Orthorhombic IrCr2SbO8 from first principles

This crystal was derived from IrCr2BiO8 (Cmmm) by replacing Bi by Sb.

VASP relaxed the cell in r2SCAN, with PBE PAW potentials (O, Cr, Sb, Ir), a 520 eV cutoff, Gaussian smearing of 0.1 eV. A copy was also relaxed with PBEsol (VASP) and the machine-learned potential MACE-MPA-0.

Computing times, on virtual CPUs of a shared Intel Xeon server
Method | k-points | One run
r2SCAN (VASP) | 7×7×5 | not given
r2SCAN (GPAW) | 7×7×5 | 7.6 min on 8 CPUs
PBEsol (VASP) | 7×7×5 | not given
MVS (VASP) | 7×7×5 | not given
HSE06 (VASP) | 4×4×3 | not given
MACE-MPA-0 | n/a | under 1 s on 1 CPU
One run is the wall time to compute the 12-atom cell from scratch, at fixed geometry with those k-points, plus any analysis of its bands, orbitals and charges, which differs between methods.

r2SCAN tends to overstate a metal's moments. r2SCAN often misses the gap of magnetic compounds like this one. The density of states is a broadened average over interpolated bands, and can be 20% or more from the value at the Fermi level itself. The spins were started parallel, and another order may lie lower.

Property | Method and value
Formation energy (eV/atom) | PBEsol gives −1.601
Spin moment per atom (μB) | PBEsol gives 0.33
Volume per atom (Å³) | PBEsol gives 10.35, MACE-MPA-0 gives 11.02
Bulk modulus (GPa) | MACE-MPA-0 gives 198
Density of states within 0.4 eV of E_F (states/eV per atom) | PBEsol gives 0.27

At 0 K, MACE-MPA-0 finds no imaginary vibration in a supercell of 48 atoms.

data_IrCr2SbO8
_symmetry_space_group_name_H-M 'Cmmm'
_symmetry_Int_Tables_number 65
_cell_length_a 6.368
_cell_length_b 6.453
_cell_length_c 6.141
_cell_angle_alpha 90
_cell_angle_beta 90
_cell_angle_gamma 90
loop_
_atom_site_label
_atom_site_fract_x
_atom_site_fract_y
_atom_site_fract_z
O1 0.3088 0 0
O2 0.306 0 0.5
O3 0 0.197 0.2506
Cr1 0 0.5 0.2537
Ir1 0 0 0.5
Sb1 0 0 0